Relaxed structures: MgScGaS4

In MgScGaS4, one S atom in 16 (next to 1 Ga, 1 Mg and 2 Sc) was replaced by O, P or Te. All runs used one cell of 28 atoms, in which the atoms and the lattice relaxed.

MgScGaS4 (Imma), relaxed in HSE06:
{"group": "Imma", "cell": {"a": 7.335, "b": 7.37, "c": 10.424}, "sites": [["Ga", "4e", 0, 0.25, 0.6331], ["Mg", "4c", 0.25, 0.25, 0.25], ["S", "8h", 0, 0.0085, 0.2453], ["S", "8i", 0.2453, 0.25, 0.0012], ["Sc", "4a", 0, 0, 0]]}

MgScGaS4 (Imma), relaxed in r2SCAN+rVV10:
{"group": "Imma", "cell": {"a": 7.32, "b": 7.345, "c": 10.393}, "sites": [["Ga", "4e", 0, 0.25, 0.6326], ["Mg", "4c", 0.25, 0.25, 0.25], ["S", "8h", 0, 0.0081, 0.2458], ["S", "8i", 0.246, 0.25, 0.0012], ["Sc", "4a", 0, 0, 0]]}

MgScGaS4 (Imma), relaxed in LC-ωPBE:
{"group": "Imma", "cell": {"a": 7.261, "b": 7.314, "c": 10.344}, "sites": [["Ga", "4e", 0, 0.25, 0.6332], ["Mg", "4c", 0.25, 0.25, 0.25], ["S", "8h", 0, 0.0071, 0.2461], ["S", "8i", 0.247, 0.25, 0.0007], ["Sc", "4a", 0, 0, 0]]}

O substituting for S (next to 1 Ga, 1 Mg and 2 Sc) in MgScGaS4 (Imma), 1 in 16, relaxed in HSE06:
28
Lattice="-7.1845 0 -0.0666 0 -7.3069 0 0.0939 0 10.4086" pbc="T T T"
S -1.582 -5.48 0.004
Ga -3.457 -5.48 1.308
S -7.127 -3.579 2.435
S -7.127 -0.074 2.435
Mg -1.777 -1.827 2.526
S -3.57 -3.595 2.614
Mg -5.362 -1.827 2.628
S -3.57 -0.058 2.614
Ga -7.117 -5.48 3.71
S -5.306 -1.827 5.15
S -1.756 -1.827 5.138
S -5.315 -5.48 5.162
S -1.755 -5.48 5.237
Sc -3.531 -3.653 5.197
Sc -3.531 -0.001 5.197
Ga 0.028 -1.827 6.597
Mg -5.345 -5.48 7.737
S -3.595 -7.298 7.778
S -3.595 -3.662 7.778
S 0.03 -7.246 7.852
Mg -1.806 -5.48 7.932
S 0.03 -3.714 7.852
Ga -3.841 -1.827 9.168
O -5.526 -1.827 10.179
S -5.249 -5.48 10.343
Sc -6.889 -3.485 10.289
Sc -6.889 -0.168 10.289
S -1.738 -1.827 10.39

O substituting for S (next to 1 Ga, 1 Mg and 2 Sc) in MgScGaS4 (Imma), 1 in 16, relaxed in PBEsol:
28
Lattice="-7.1735 0 -0.0653 0 -7.2782 0 0.0932 0 10.2597" pbc="T T T"
S -5.351 -5.459 -0.038
S -1.564 -5.459 -0.009
O -5.579 -1.82 -0.042
S -1.811 -1.82 -0.005
Ga -3.436 -5.459 1.284
Mg -5.294 -1.82 2.259
S -7.117 -3.567 2.419
S -7.117 -0.072 2.419
Mg -1.754 -1.82 2.538
S -3.555 -3.584 2.566
S -3.555 -0.055 2.566
Ga -7.116 -5.459 3.683
S -5.319 -1.82 4.958
S -5.306 -5.459 5.1
Sc -3.558 -3.621 5.129
S -1.779 -1.82 5.097
Sc -3.558 -0.018 5.129
S -1.793 -5.459 5.154
Ga -7.1 -1.82 6.396
Mg -5.346 -5.459 7.649
S 0.032 -7.228 7.74
S 0.032 -3.689 7.74
S -3.605 -3.635 7.693
S -3.605 -0.004 7.693
Mg -1.802 -5.459 7.781
Ga -3.812 -1.82 9.098
Sc -6.896 -3.49 10.167
Sc -6.896 -0.149 10.167

O substituting for S (next to 1 Ga, 1 Mg and 2 Sc) in MgScGaS4 (Imma), 1 in 16, relaxed in r2SCAN:
28
Lattice="-7.2135 0 -0.0593 0 -7.3182 0 0.0847 0 10.3147" pbc="T T T"
S -5.377 -5.489 -0.04
S -1.596 -5.489 -0.008
O -5.602 -1.83 -0.046
S -1.829 -1.83 -0.002
Ga -3.467 -5.489 1.295
Mg -5.328 -1.83 2.296
S -7.155 -3.587 2.446
S -7.155 -0.072 2.446
Mg -1.765 -1.83 2.547
S -3.576 -3.604 2.57
S -3.576 -0.055 2.57
Ga -7.162 -5.489 3.707
S -5.358 -1.83 5.012
S -5.348 -5.489 5.13
S -1.789 -1.83 5.12
S -1.798 -5.489 5.184
Sc -3.584 -3.642 5.157
Sc -3.584 -0.017 5.157
Ga -7.155 -1.83 6.44
Mg -5.374 -5.489 7.692
S -3.625 -3.658 7.744
S -3.625 -0.001 7.744
S 0.038 -7.274 7.777
Mg -1.805 -5.489 7.824
S 0.038 -3.703 7.777
Ga -3.85 -1.83 9.144
Sc -6.953 -3.514 10.229
Sc -6.953 -0.145 10.229

O substituting for S (next to 1 Ga, 1 Mg and 2 Sc) in MgScGaS4 (Imma), 1 in 16, relaxed in r2SCAN+rVV10:
28
Lattice="-7.1916 0 -0.0598 0 -7.2977 0 0.0854 0 10.278" pbc="T T T"
S -5.36 -5.473 -0.039
S -1.591 -5.473 -0.008
O -5.583 -1.824 -0.036
S -1.825 -1.824 -0.003
Ga -3.457 -5.473 1.292
Mg -5.308 -1.824 2.268
S -7.133 -3.576 2.439
S -7.133 -0.073 2.439
Mg -1.758 -1.824 2.54
S -3.564 -3.593 2.56
S -3.564 -0.056 2.56
Ga -7.139 -5.473 3.693
S -5.344 -1.824 4.983
S -5.332 -5.473 5.113
Sc -3.573 -3.631 5.14
S -1.782 -1.824 5.102
Sc -3.573 -0.018 5.14
S -1.792 -5.473 5.166
Ga -7.129 -1.824 6.413
S 0.038 -7.253 7.747
Mg -5.356 -5.473 7.665
S 0.038 -3.694 7.747
S -3.613 -3.646 7.72
S -3.613 -0.003 7.72
Mg -1.8 -5.473 7.793
Ga -3.841 -1.824 9.12
Sc -6.934 -3.506 10.192
Sc -6.934 -0.143 10.192

O substituting for S (next to 1 Ga, 1 Mg and 2 Sc) in MgScGaS4 (Imma), 1 in 16, relaxed in LC-ωPBE:
28
Lattice="-7.124 0 -0.0605 0 -7.2581 0 0.0853 0 10.296" pbc="T T T"
S -1.58 -5.444 0.003
S -1.826 -1.815 -0.016
Ga -3.426 -5.444 1.297
S -7.07 -3.563 2.432
S -7.07 -0.066 2.432
Mg -5.298 -1.815 2.507
Mg -1.758 -1.815 2.515
S -3.537 -3.583 2.573
S -3.537 -0.046 2.573
Ga -7.069 -5.444 3.681
S -5.288 -5.444 5.109
Sc -3.518 -3.623 5.145
S -5.285 -1.815 5.063
S -1.745 -1.815 5.096
Sc -3.518 -0.006 5.145
S -1.746 -5.444 5.174
Ga 0.035 -1.815 6.513
Mg -5.303 -5.444 7.665
S -3.572 -3.626 7.716
S -3.572 -0.003 7.716
S 0.032 -7.212 7.757
Mg -1.789 -5.444 7.829
S 0.032 -3.675 7.757
Ga -3.801 -1.815 9.09
O -5.462 -1.815 10.129
S -5.205 -5.444 10.247
Sc -6.853 -3.475 10.193
Sc -6.853 -0.154 10.193

P substituting for S (next to 1 Ga, 1 Mg and 2 Sc) in MgScGaS4 (Imma), 1 in 16, spin-polarized, relaxed in HSE06:
28
Lattice="-7.3571 0 0.0527 0 -7.3922 0 -0.0747 0 10.4398" pbc="T T T"
Sc -0.029 -7.358 0.039
Sc -0.029 -3.73 0.039
S -1.774 -1.848 0.016
Ga -3.72 -5.544 1.41
S -0.055 -3.634 2.587
Mg -1.901 -1.848 2.592
S -0.055 -0.062 2.587
S -3.751 -3.61 2.655
S -3.751 -0.086 2.655
Mg -5.635 -1.848 2.777
Ga -7.382 -5.544 3.901
Sc -3.701 -7.391 5.238
S -1.898 -5.544 5.228
Sc -3.701 -3.697 5.238
S -1.903 -1.848 5.204
S -5.505 -5.544 5.269
S -5.507 -1.848 5.296
Ga -0.051 -1.848 6.627
S -3.671 -7.318 7.768
Mg -1.852 -5.544 7.826
S -3.671 -3.77 7.768
Mg -5.514 -5.544 7.877
S -7.36 -7.34 7.955
S -7.36 -3.748 7.955
Ga -3.716 -1.848 9.048
S -1.923 -5.544 10.449
P -5.632 -1.848 10.382
S -5.646 -5.544 10.458

P substituting for S (next to 1 Ga, 1 Mg and 2 Sc) in MgScGaS4 (Imma), 1 in 16, spin-polarized, relaxed in PBEsol:
28
Lattice="-7.3482 0 0.054 0 -7.2957 0 -0.0767 0 10.3983" pbc="T T T"
Sc -0.054 -7.275 0.039
Sc -0.054 -3.668 0.039
S -1.788 -1.824 0.014
Ga -3.715 -5.472 1.404
S -0.05 -3.588 2.566
Mg -1.881 -1.824 2.597
S -0.05 -0.06 2.566
S -3.73 -3.564 2.656
Mg -5.603 -1.824 2.715
S -3.73 -0.084 2.656
Ga -0.032 -5.472 3.845
S -5.501 -5.472 5.25
S -1.902 -5.472 5.213
Sc -3.704 -3.648 5.219
S -1.904 -1.824 5.19
Sc -3.704 0 5.219
S -5.504 -1.824 5.261
Ga -7.393 -1.824 6.637
S -3.668 -7.221 7.737
S -3.668 -3.723 7.737
Mg -5.507 -5.472 7.843
Mg -1.844 -5.472 7.791
S -7.345 -7.242 7.937
S -7.345 -3.701 7.937
Ga -3.74 -1.824 9.021
S -5.638 -5.472 10.418
S -1.92 -5.472 10.405
P -5.627 -1.824 10.371

P substituting for S (next to 1 Ga, 1 Mg and 2 Sc) in MgScGaS4 (Imma), 1 in 16, spin-polarized, relaxed in r2SCAN:
28
Lattice="-7.3643 0 0.0526 0 -7.3871 0 -0.0746 0 10.4382" pbc="T T T"
Sc -0.029 -7.356 0.04
Sc -0.029 -3.725 0.04
S -1.781 -1.847 0.014
Ga -3.723 -5.54 1.403
S -0.054 -3.635 2.59
Mg -1.901 -1.847 2.593
S -0.054 -0.058 2.59
S -3.752 -3.612 2.65
S -3.752 -0.082 2.65
Mg -5.637 -1.847 2.768
Ga -7.389 -5.54 3.904
S -1.896 -5.54 5.227
Sc -3.705 -3.694 5.238
S -1.902 -1.847 5.204
Sc -3.705 0.001 5.238
S -5.513 -5.54 5.267
S -5.516 -1.847 5.293
Ga -0.049 -1.847 6.618
S -3.676 -7.318 7.771
Mg -1.855 -5.54 7.827
S -3.676 -3.763 7.771
S -7.367 -7.339 7.949
Mg -5.52 -5.54 7.875
S -7.367 -3.741 7.949
Ga -3.727 -1.847 9.056
S -1.927 -5.54 10.447
P -5.632 -1.847 10.388
S -5.648 -5.54 10.458

P substituting for S (next to 1 Ga, 1 Mg and 2 Sc) in MgScGaS4 (Imma), 1 in 16, spin-polarized, relaxed in r2SCAN+rVV10:
28
Lattice="-7.3423 0 0.0527 0 -7.3674 0 -0.0748 0 10.4029" pbc="T T T"
Sc -0.028 -7.336 0.04
Sc -0.028 -3.715 0.04
S -1.777 -1.842 0.015
Ga -3.71 -5.526 1.397
S -3.741 -3.602 2.639
S -0.056 -3.625 2.584
Mg -1.896 -1.842 2.584
S -3.741 -0.082 2.639
S -0.056 -0.059 2.584
Mg -5.619 -1.842 2.754
Ga -7.368 -5.526 3.891
S -1.89 -5.526 5.211
Sc -3.695 -3.684 5.22
S -1.896 -1.842 5.185
Sc -3.695 0.001 5.22
S -5.499 -5.526 5.251
S -5.502 -1.842 5.275
Ga -0.05 -1.842 6.594
S -3.664 -7.298 7.748
S -3.664 -3.753 7.748
Mg -5.503 -5.526 7.849
Mg -1.848 -5.526 7.801
S -7.345 -7.319 7.92
S -7.345 -3.732 7.92
Ga -3.716 -1.842 9.026
S -5.63 -5.526 10.422
S -1.922 -5.526 10.41
P -5.613 -1.842 10.359

P substituting for S (next to 1 Ga, 1 Mg and 2 Sc) in MgScGaS4 (Imma), 1 in 16, spin-polarized, relaxed in LC-ωPBE:
28
Lattice="-7.287 0 0.0482 0 -7.3303 0 -0.0681 0 10.3652" pbc="T T T"
Sc -0.027 -7.297 0.036
S -1.843 -5.498 0.015
Sc -0.027 -3.699 0.036
Ga -3.684 -5.498 1.403
S -3.715 -3.589 2.628
S -0.052 -3.615 2.574
Mg -1.881 -1.833 2.574
S -3.715 -0.076 2.628
S -0.052 -0.05 2.574
Mg -5.582 -1.833 2.764
Ga -7.308 -5.498 3.868
Sc -3.662 -7.329 5.197
S -5.462 -5.498 5.224
S -1.866 -5.498 5.183
Sc -3.662 -3.666 5.197
S -1.869 -1.833 5.172
S -5.465 -1.833 5.264
Ga -0.048 -1.833 6.582
S -3.633 -7.267 7.718
S -3.633 -3.729 7.718
Mg -5.462 -5.498 7.819
Mg -1.83 -5.498 7.768
S -7.292 -7.286 7.883
S -7.292 -3.709 7.883
Ga -3.662 -1.833 8.973
P -5.552 -1.833 10.296
S -5.572 -5.498 10.387
S -1.837 -1.833 10.375

Te substituting for S (next to 1 Ga, 1 Mg and 2 Sc) in MgScGaS4 (Imma), 1 in 16, relaxed in HSE06:
28
Lattice="-7.4224 0 0.0419 0 -7.4073 0 -0.0597 0 10.5315" pbc="T T T"
Sc -0.109 -7.335 0.016
Sc -0.109 -3.776 0.016
Te -5.484 -1.852 0.047
Ga -3.798 -5.555 1.447
S -0.04 -3.647 2.597
S -0.04 -0.057 2.597
S -3.736 -3.646 2.731
Mg -1.889 -1.852 2.651
S -3.736 -0.058 2.731
Mg -5.646 -1.852 2.856
Ga -0.035 -5.555 3.87
Sc -3.726 -7.391 5.267
S -5.559 -5.555 5.309
S -1.91 -5.555 5.263
Sc -3.726 -3.72 5.267
S -1.92 -1.852 5.269
S -5.543 -1.852 5.369
Ga -0.045 -1.852 6.691
S -3.692 -7.301 7.808
Mg -1.849 -5.555 7.828
S -3.692 -3.81 7.808
Mg -5.6 -5.555 7.934
S -7.458 -7.336 7.997
S -7.458 -3.775 7.997
Ga -3.552 -1.852 8.968
S -5.716 -5.555 10.55
S -1.996 -5.555 10.524
S -1.839 -1.852 10.539

Te substituting for S (next to 1 Ga, 1 Mg and 2 Sc) in MgScGaS4 (Imma), 1 in 16, relaxed in PBEsol:
28
Lattice="-7.3933 0 0.0474 0 -7.345 0 -0.0675 0 10.4859" pbc="T T T"
Sc -0.119 -7.27 0.017
Sc -0.119 -3.747 0.017
Te -5.455 -1.836 0.056
Ga -3.792 -5.509 1.437
S -0.038 -3.612 2.575
Mg -1.883 -1.836 2.637
S -0.038 -0.06 2.575
S -3.725 -3.61 2.723
S -3.725 -0.062 2.723
Mg -5.627 -1.836 2.869
Ga -0.04 -5.509 3.857
Sc -3.716 -7.33 5.244
S -1.908 -5.509 5.239
Sc -3.716 -3.688 5.244
S -1.921 -1.836 5.246
S -5.539 -5.509 5.285
S -5.518 -1.836 5.37
Ga -0.054 -1.836 6.657
S -3.682 -7.23 7.771
Mg -1.839 -5.509 7.799
S -3.682 -3.788 7.771
Mg -5.584 -5.509 7.898
S -7.428 -7.278 7.983
S -7.428 -3.74 7.983
Ga -3.542 -1.836 8.921
S -5.708 -5.509 10.504
S -2.001 -5.509 10.483
S -1.841 -1.836 10.489

Te substituting for S (next to 1 Ga, 1 Mg and 2 Sc) in MgScGaS4 (Imma), 1 in 16, relaxed in r2SCAN:
28
Lattice="-7.4307 0 0.0412 0 -7.4047 0 -0.0587 0 10.537" pbc="T T T"
Sc -0.108 -7.333 0.016
Sc -0.108 -3.774 0.016
Te -5.485 -1.851 0.044
Ga -3.802 -5.554 1.441
S -0.04 -3.649 2.602
S -0.04 -0.053 2.602
S -3.739 -3.65 2.729
Mg -1.891 -1.851 2.652
S -3.739 -0.053 2.729
Mg -5.654 -1.851 2.86
Ga -0.036 -5.554 3.877
Sc -3.73 -7.389 5.269
S -5.569 -5.554 5.31
S -1.908 -5.554 5.267
Sc -3.73 -3.718 5.269
S -1.919 -1.851 5.271
S -5.553 -1.851 5.373
Ga -0.046 -1.851 6.689
S -3.696 -7.302 7.815
Mg -1.852 -5.554 7.835
S -3.696 -3.805 7.815
Mg -5.606 -5.554 7.935
S -7.467 -7.337 7.997
S -7.467 -3.77 7.997
Ga -3.553 -1.851 8.974
S -1.999 -5.554 10.531
S -1.843 -1.851 10.544
S -5.717 -5.554 10.555

Te substituting for S (next to 1 Ga, 1 Mg and 2 Sc) in MgScGaS4 (Imma), 1 in 16, relaxed in r2SCAN+rVV10:
28
Lattice="-7.4063 0 0.0408 0 -7.3815 0 -0.0582 0 10.5011" pbc="T T T"
Sc -0.108 -7.31 0.016
Sc -0.108 -3.762 0.016
Te -5.465 -1.845 0.041
S -1.781 -1.845 0.01
Ga -3.789 -5.536 1.434
S -0.039 -3.637 2.595
Mg -1.885 -1.845 2.643
S -0.039 -0.054 2.595
S -3.727 -3.637 2.717
S -3.727 -0.054 2.717
Mg -5.633 -1.845 2.848
Ga -0.035 -5.536 3.865
S -1.899 -5.536 5.249
Sc -3.717 -7.366 5.25
S -5.553 -5.536 5.293
Sc -3.717 -3.707 5.25
S -1.91 -1.845 5.253
S -5.535 -1.845 5.356
Ga -0.045 -1.845 6.666
S -3.685 -7.276 7.791
Mg -1.846 -5.536 7.81
S -3.685 -3.796 7.791
Mg -5.589 -5.536 7.91
S -7.443 -7.313 7.968
S -7.443 -3.759 7.968
Ga -3.537 -1.845 8.941
S -5.697 -5.536 10.518
S -1.995 -5.536 10.492

Te substituting for S (next to 1 Ga, 1 Mg and 2 Sc) in MgScGaS4 (Imma), 1 in 16, relaxed in LC-ωPBE:
28
Lattice="-7.3474 0 0.0393 0 -7.3502 0 -0.0558 0 10.4465" pbc="T T T"
Sc -0.104 -7.279 0.016
Sc -0.104 -3.746 0.016
Te -5.424 -1.838 0.034
Ga -3.755 -5.513 1.437
S -0.04 -3.631 2.586
Mg -1.869 -1.838 2.631
S -0.04 -0.044 2.586
S -3.697 -3.628 2.699
S -3.697 -0.047 2.699
Mg -5.586 -1.838 2.817
Ga -0.03 -5.513 3.841
Sc -3.686 -7.335 5.225
S -1.878 -5.513 5.214
Sc -3.686 -3.69 5.225
S -1.885 -1.838 5.234
S -5.513 -5.513 5.261
S -5.499 -1.838 5.323
Ga -0.04 -1.838 6.637
S -3.655 -7.257 7.754
Mg -1.831 -5.513 7.766
S -3.655 -3.768 7.754
S -7.384 -7.289 7.919
Mg -5.542 -5.513 7.872
S -7.384 -3.736 7.919
Ga -3.513 -1.838 8.896
S -1.984 -5.513 10.443
S -1.83 -1.838 10.449
S -5.64 -5.513 10.472
